Crystal record: AuBiTe3 (Cmc21)

AuBiTe3 was derived from CuAsTe3 (Cmc21) by replacing As by Bi, then replacing Cu by Au.

HSE06: hybrid DFT (our DFT code), gave the structure
r2SCAN: meta-GGA DFT (our DFT code), relaxed for itself
PET-OMAD-S+D3(BJ): machine-learned potential, relaxed for itself

Computing times, on virtual CPUs of a shared AMD EPYC server
Method | k-points | One run
HSE06 (our DFT code) | 6×4×6 | 1.9 min on 8 CPUs
r2SCAN (our DFT code) | 6×4×6 | 3.4 min on 1 CPU
TASK (VASP) | 6×4×6 | not given
mBJ (VASP) | 6×4×6 | not given
PBE0-1/3 (our DFT code) | 4×2×4 | 2.3 min on 2 CPUs
PET-OMAD-S+D3(BJ) | n/a | under 1 s on 1 CPU
One run is the wall time to compute the 10-atom cell from scratch, at fixed geometry with those k-points, plus any analysis of its bands, orbitals and charges, which differs between methods.

Spin-orbit coupling is left out of the properties listed below, though the crystal holds Bi and Te.

The crystal is orthorhombic (Cmc21). Its primitive cell in extended XYZ format, in Å:
10
Lattice="4.5772 0 0 0 0 7.4985 2.2886 -10.0511 0" pbc="T T T"
Au 2.289 -8.911 3.749
Au 4.577 -1.14 7.498
Bi 2.289 -3.262 4.007
Bi 4.577 -6.789 0.257
Te 2.289 -8.665 1.021
Te 4.577 -1.387 4.77
Te 2.289 -4.599 6.835
Te 4.577 -5.452 3.086
Te 2.289 -2.352 0.923
Te 4.577 -7.699 4.673

Bi has 6 Te at 3.06 to 3.30 Å.

Band gap (eV): HSE06 gives 0.57, r2SCAN gives 0.39
Formation energy (eV/atom): HSE06 gives −0.100, r2SCAN gives −0.076, PET-OMAD-S+D3(BJ) gives 0.064
Volume per atom (Å³): HSE06 gives 34.50, r2SCAN gives 34.70, PET-OMAD-S+D3(BJ) gives 32.31
Harmonic-mean electron mass (m_e): r2SCAN gives 0.275
Harmonic-mean hole mass (m_e): r2SCAN gives 0.38

In HSE06 the gap is indirect. PBE0-1/3 typically makes a semiconductor's gap 1.1 eV too wide. The hybrid PBE0-1/3 in our DFT code disagrees on the band gap, giving 1.44 eV. Local-orbital PBEsol in the program CP2K disagrees on the band gap, giving 0.08 eV.

At 0 K, PET-OMAD-S+D3(BJ) finds a vibration that is very soft or unstable.